TiCuPtAl (P4mm)

TiCuPtAl was built from TiRuPtAl (P4mm; itself made from RuAl by substitution) by replacing Ru by Cu.

The geometry is from PBEsol (VASP, 500 eV cutoff) under symmetry constraints. Values from the machine-learned potential SevenNet-l3i5 follow a separate relaxation.

Computing times, on virtual CPUs of a shared server
Method | k-points | One run
PBEsol (VASP) | 12×12×6 | 61 s on 1 CPU
SevenNet-l3i5 | n/a | under 1 s on 1 CPU
One run is the wall time to compute the 4-atom cell from scratch, at fixed geometry with those k-points, plus any analysis of its bands, orbitals and charges, which differs between methods.

The cell's proportions changed by 30% as it relaxed. The plasma energy is the unscreened one, from the bands' slopes on the Fermi surface, which was sampled on a fine grid of its own, and not on the k-mesh. It is not the plasmon's energy, which is shifted by transitions between bands. Among metals that have been measured, Drude fits to optical data mostly come within 10% of such values for simple and noble metals. They are up to about 40% lower for transition metals and their compounds, and lower still for strongly correlated ones. The mean over directions is a root mean square. Spin-orbit coupling can matter with Pt: in tests on metals with 5d elements, it lowered the plasma energy by 5% typically and 17% at most. The product ρλ of resistivity and mean free path follows from the Fermi surface alone, which was sampled on a fine grid of its own, and not on the k-mesh. It assumes one mean free path λ for all electrons, and gives neither ρ nor λ by itself. The smaller it is, the less resistivity a thin film's or wire's surfaces add. As a guide to real films it is rough: among metals that have been measured, fits to resistivity against thickness match it for some, and are larger for most, at times tenfold. The mean over directions is a harmonic one. Spin-orbit coupling can matter with Pt: in tests on W and Pt, it raised ρλ by 10 to 25%.

The crystal is tetragonal, P4mm (No. 99), with a = 2.847 Å, c = 6.868 Å. Its sites are Al 1a (0, 0, 0.487); Ti 1a (0, 0, 0.012); Cu 1b (1/2, 1/2, 0.268); Pt 1b (1/2, 1/2, 0.733).

Property | Method and value
Formation energy (eV/atom) | PBEsol gives −0.589, SevenNet-l3i5 gives −0.598
Volume per atom (Å³) | PBEsol gives 13.91, SevenNet-l3i5 gives 14.74
Drude plasma energy (mean over directions), in eV | PBEsol gives 4.74
Resistivity times mean free path, ρλ (mean over directions), in 10⁻¹⁶ Ω m² | PBEsol gives 9.6

It has no band gap in PBEsol, and the states at the Fermi level are mainly Ti d.

At 0 K, PBEsol finds no imaginary vibration at the zone centre.